Relaxed structures: MgFeF6

In MgFeF6, every Mg atom was replaced by Ca or Sr. Each began in the structure of MgFeF6, and the atoms and the lattice relaxed within its symmetry.

MgFeF6 (R-3), spin-polarized, relaxed in SOGGA11 (VASP) (doubtful):
{"group": "R-3", "cell": {"a": 5.378, "c": 13.553}, "sites": [["F", "18f", 0.0242, 0.5851, 0.2445], ["Fe", "3b", 0, 0, 0.5], ["Mg", "3a", 0, 0, 0]]}

MgFeF6 (R-3), spin-polarized, relaxed in AM05 (SIESTA) (doubtful):
{"group": "R-3", "cell": {"a": 4.93, "c": 13.2}, "sites": [["F", "18f", 0.0213, 0.7132, 0.5787], ["Fe", "3b", 0, 0, 0.5], ["Mg", "3a", 0, 0, 0]]}

CaFeF6 (R-3), spin-polarized, relaxed in r2SCAN (our DFT code) (doubtful: two programs disagree under PBEsol):
{"group": "R-3", "cell": {"a": 5.211, "c": 14.332}, "sites": [["Ca", "3a", 0, 0, 0], ["F", "18f", 0.0097, 0.7185, 0.5744], ["Fe", "3b", 0, 0, 0.5]]}

CaFeF6 (R-3), spin-polarized, relaxed in PBEsol (our DFT code) (doubtful: two programs disagree under PBEsol):
{"group": "R-3", "cell": {"a": 5.511, "c": 14.098}, "sites": [["Ca", "3a", 0, 0, 0], ["F", "18f", 0.0373, 0.4292, 0.2417], ["Fe", "3b", 0, 0, 0.5]]}

CaFeF6 (R-3), spin-polarized, relaxed in SOGGA11 (VASP) (doubtful):
{"group": "R-3", "cell": {"a": 5.63, "c": 14.583}, "sites": [["Ca", "3a", 0, 0, 0], ["F", "18f", 0.0412, 0.2832, 0.5726], ["Fe", "3b", 0, 0, 0.5]]}

SrFeF6 (R-3), spin-polarized, unstable to distortion according to a learned potential, relaxed in PBEsol (our DFT code) (doubtful: two programs disagree under PBEsol):
{"group": "R-3", "cell": {"a": 5.611, "c": 14.644}, "sites": [["F", "18f", 0.0315, 0.7504, 0.5724], ["Fe", "3b", 0, 0, 0.5], ["Sr", "3a", 0, 0, 0]]}

SrFeF6 (R-3), spin-polarized, unstable to distortion according to a learned potential, relaxed in SOGGA11 (VASP) (doubtful):
{"group": "R-3", "cell": {"a": 5.727, "c": 15.173}, "sites": [["F", "18f", 0.0098, 0.7446, 0.5699], ["Fe", "3b", 0, 0, 0.5], ["Sr", "3a", 0, 0, 0]]}

SrFeF6 (R-3), spin-polarized, unstable to distortion according to a learned potential, relaxed in r2SCAN+rVV10 (our DFT code):
{"group": "R-3", "cell": {"a": 5.123, "c": 14.617}, "sites": [["F", "18f", 0.0204, 0.4058, 0.0935], ["Fe", "3b", 0, 0, 0.5], ["Sr", "3a", 0, 0, 0]]}

SrFeF6 (R-3), spin-polarized, unstable to distortion according to a learned potential, relaxed in AM05 (SIESTA) (doubtful):
{"group": "R-3", "cell": {"a": 5.215, "c": 14.425}, "sites": [["F", "18f", 0.0322, 0.411, 0.0944], ["Fe", "3b", 0, 0, 0.5], ["Sr", "3a", 0, 0, 0]]}
